Relaxed structures: YAlO3

The amount of Pd in YAlO3 was varied, by putting it in place of one Al atom in cells of 40 and 20 atoms. In each cell the atoms and the lattice relaxed.

Pd substituting for Al in YAlO3 (Pnma), 12.5% Pd, spin-polarized, relaxed in HSE06:
{"group": "P-1", "cell": {"a": 7.463, "b": 7.561, "c": 9.015, "alpha": 113.5, "beta": 113.4, "gamma": 92.54}, "sites": [["Al", "1c", 0, 0.5, 0], ["Al", "1d", 0.5, 0, 0], ["Al", "1e", 0.5, 0.5, 0], ["Al", "2i", 0.25, 0.7517, 0.5011], ["Al", "2i", 0.2526, 0.2511, 0.5025], ["O", "2i", 0.0243, 0.229, 0.548], ["O", "2i", 0.0283, 0.7018, 0.9446], ["O", "2i", 0.0948, 0.0617, 0.2601], ["O", "2i", 0.1819, 0.4772, 0.455], ["O", "2i", 0.1849, 0.6623, 0.2537], ["O", "2i", 0.2309, 0.4252, 0.9568], ["O", "2i", 0.2877, 0.0804, 0.0552], ["O", "2i", 0.3151, 0.8459, 0.7504], ["O", "2i", 0.3214, 0.025, 0.5499], ["O", "2i", 0.4068, 0.4287, 0.7501], ["O", "2i", 0.472, 0.7719, 0.0437], ["O", "2i", 0.4763, 0.2737, 0.4535], ["Pd", "1a", 0, 0, 0], ["Y", "2i", 0.1505, 0.5855, 0.7472], ["Y", "2i", 0.1668, 0.1071, 0.7501], ["Y", "2i", 0.3368, 0.4044, 0.2524], ["Y", "2i", 0.3519, 0.91, 0.2496]]}

Pd substituting for Al in YAlO3 (Pnma), 12.5% Pd, spin-polarized, relaxed in PBEsol:
{"group": "P-1", "cell": {"a": 7.462, "b": 7.558, "c": 9.015, "alpha": 113.41, "beta": 113.41, "gamma": 92.64}, "sites": [["Al", "1c", 0, 0.5, 0], ["Al", "1d", 0.5, 0, 0], ["Al", "1e", 0.5, 0.5, 0], ["Al", "2i", 0.25, 0.7518, 0.5009], ["Al", "2i", 0.2531, 0.2516, 0.5029], ["O", "2i", 0.0245, 0.229, 0.5487], ["O", "2i", 0.0287, 0.7016, 0.9432], ["O", "2i", 0.0941, 0.0604, 0.2608], ["O", "2i", 0.1811, 0.4768, 0.4543], ["O", "2i", 0.1854, 0.6629, 0.2534], ["O", "2i", 0.2299, 0.4246, 0.9561], ["O", "2i", 0.2895, 0.0821, 0.0567], ["O", "2i", 0.3144, 0.8456, 0.7504], ["O", "2i", 0.3221, 0.0256, 0.5504], ["O", "2i", 0.4078, 0.4297, 0.7503], ["O", "2i", 0.4719, 0.7718, 0.0442], ["O", "2i", 0.4763, 0.274, 0.4528], ["Pd", "1a", 0, 0, 0], ["Y", "2i", 0.1509, 0.585, 0.747], ["Y", "2i", 0.1675, 0.1073, 0.7504], ["Y", "2i", 0.3353, 0.404, 0.2522], ["Y", "2i", 0.3513, 0.9111, 0.2491]]}

Pd substituting for Al in YAlO3 (Pnma), 12.5% Pd, spin-polarized, relaxed in r2SCAN:
{"group": "P-1", "cell": {"a": 7.476, "b": 7.573, "c": 9.04, "alpha": 113.5, "beta": 113.45, "gamma": 92.41}, "sites": [["Al", "1c", 0, 0.5, 0], ["Al", "1d", 0.5, 0, 0], ["Al", "1e", 0.5, 0.5, 0], ["Al", "2i", 0.2499, 0.752, 0.5011], ["Al", "2i", 0.2531, 0.2515, 0.5032], ["O", "2i", 0.024, 0.2297, 0.5476], ["O", "2i", 0.0279, 0.7013, 0.9446], ["O", "2i", 0.0953, 0.063, 0.2615], ["O", "2i", 0.1832, 0.4776, 0.4558], ["O", "2i", 0.1835, 0.6625, 0.2537], ["O", "2i", 0.2311, 0.4263, 0.9576], ["O", "2i", 0.2892, 0.0806, 0.0553], ["O", "2i", 0.316, 0.8463, 0.7504], ["O", "2i", 0.3204, 0.025, 0.5495], ["O", "2i", 0.4068, 0.4277, 0.7503], ["O", "2i", 0.472, 0.7714, 0.0429], ["O", "2i", 0.4769, 0.2733, 0.4543], ["Pd", "1a", 0, 0, 0], ["Y", "2i", 0.1502, 0.5866, 0.7471], ["Y", "2i", 0.1658, 0.1079, 0.7504], ["Y", "2i", 0.3374, 0.4041, 0.2526], ["Y", "2i", 0.3521, 0.9093, 0.2494]]}

Pd substituting for Al in YAlO3 (Pnma), 12.5% Pd, spin-polarized, relaxed in r2SCAN+D3(BJ)-ATM:
{"group": "P-1", "cell": {"a": 7.46, "b": 7.556, "c": 9.023, "alpha": 113.49, "beta": 113.47, "gamma": 92.38}, "sites": [["Al", "1c", 0, 0.5, 0], ["Al", "1d", 0.5, 0, 0], ["Al", "1e", 0.5, 0.5, 0], ["Al", "2i", 0.2499, 0.752, 0.5011], ["Al", "2i", 0.2531, 0.2515, 0.5032], ["O", "2i", 0.0238, 0.2297, 0.5473], ["O", "2i", 0.0279, 0.7015, 0.9446], ["O", "2i", 0.0952, 0.0634, 0.2615], ["O", "2i", 0.183, 0.6626, 0.2536], ["O", "2i", 0.1835, 0.4777, 0.456], ["O", "2i", 0.2311, 0.4265, 0.9578], ["O", "2i", 0.2892, 0.0806, 0.0552], ["O", "2i", 0.3163, 0.8464, 0.7504], ["O", "2i", 0.3202, 0.0249, 0.5492], ["O", "2i", 0.4068, 0.4273, 0.7503], ["O", "2i", 0.4719, 0.7712, 0.0427], ["O", "2i", 0.4771, 0.2732, 0.4544], ["Pd", "1a", 0, 0, 0], ["Y", "2i", 0.15, 0.5867, 0.7471], ["Y", "2i", 0.1655, 0.108, 0.7504], ["Y", "2i", 0.3376, 0.4039, 0.2526], ["Y", "2i", 0.3522, 0.9091, 0.2493]]}

Pd substituting for Al in YAlO3 (Pnma), 25% Pd, spin-polarized, relaxed in HSE06:
20
Lattice="0.0693 -0.0082 5.2244 5.5123 0.0157 0.0717 0.0219 7.3849 -0.0116" pbc="T T T"
Pd 0 0 0
Al 0.011 3.692 -0.006
Y 3.128 1.871 0.084
O 0.197 5.463 0.54
O 1.842 0.386 1.123
O 1.663 3.326 1.071
O 4.431 3.335 1.598
O 4.453 0.382 1.732
O 2.963 5.514 2.143
Y 0.43 1.858 2.499
Al 2.791 0.004 2.648
Al 2.802 3.696 2.642
Y 5.173 5.534 2.785
O 2.641 1.879 3.141
O 1.151 7.01 3.553
O 1.173 4.058 3.686
O 3.94 4.067 4.214
O 3.762 7.006 4.162
O 5.407 1.929 4.744
Y 2.476 5.521 5.201

Pd substituting for Al in YAlO3 (Pnma), 25% Pd, spin-polarized, relaxed in PBEsol:
20
Lattice="0.0694 -0.0153 5.2167 5.5191 0.0226 0.0716 0.0313 7.3791 -0.0218" pbc="T T T"
Pd 0 0 0
Al 0.016 3.69 -0.011
Y 3.145 1.869 0.08
O 0.207 5.456 0.553
O 1.849 0.39 1.111
O 1.671 3.319 1.058
O 4.442 3.328 1.595
O 4.455 0.39 1.742
O 2.975 5.511 2.128
Y 0.439 1.85 2.48
Al 2.794 0.004 2.644
Al 2.81 3.693 2.633
Y 5.181 5.537 2.786
O 2.645 1.875 3.139
O 1.165 6.997 3.524
O 1.177 4.058 3.672
O 3.949 4.067 4.208
O 3.771 6.997 4.156
O 5.413 1.93 4.713
Y 2.475 5.517 5.186

Pd substituting for Al in YAlO3 (Pnma), 25% Pd, spin-polarized, relaxed in r2SCAN:
20
Lattice="0.0691 -0.0117 5.2378 5.5222 0.0195 0.0714 0.027 7.4078 -0.0167" pbc="T T T"
Pd 0 0 0
Al 0.014 3.704 -0.008
Y 3.133 1.877 0.079
O 0.198 5.47 0.541
O 1.85 0.384 1.126
O 1.665 3.338 1.073
O 4.437 3.349 1.598
O 4.454 0.382 1.746
O 2.967 5.531 2.15
Y 0.429 1.862 2.502
Al 2.809 3.708 2.646
Al 2.796 0.004 2.655
Y 5.189 5.553 2.791
O 2.651 1.885 3.142
O 1.164 7.033 3.546
O 1.182 4.067 3.695
O 3.953 4.077 4.22
O 3.769 7.031 4.167
O 5.421 1.945 4.751
Y 2.485 5.539 5.214

Pd substituting for Al in YAlO3 (Pnma), 25% Pd, spin-polarized, relaxed in r2SCAN+D3(BJ)-ATM:
20
Lattice="0.0681 -0.012 5.2271 5.5094 0.0205 0.0705 0.0284 7.3941 -0.0171" pbc="T T T"
Pd 0 0 0
Al 0.014 3.697 -0.009
Y 3.126 1.874 0.079
O 0.195 5.46 0.539
O 1.844 0.383 1.122
O 1.661 3.334 1.07
O 4.426 3.344 1.594
O 4.443 0.382 1.743
O 2.959 5.521 2.147
Y 0.427 1.859 2.497
Al 2.789 0.004 2.649
Al 2.803 3.701 2.64
Y 5.179 5.544 2.784
O 2.647 1.881 3.134
O 1.163 7.021 3.538
O 1.18 4.058 3.687
O 3.945 4.069 4.211
O 3.762 7.019 4.159
O 5.411 1.943 4.742
Y 2.48 5.529 5.202
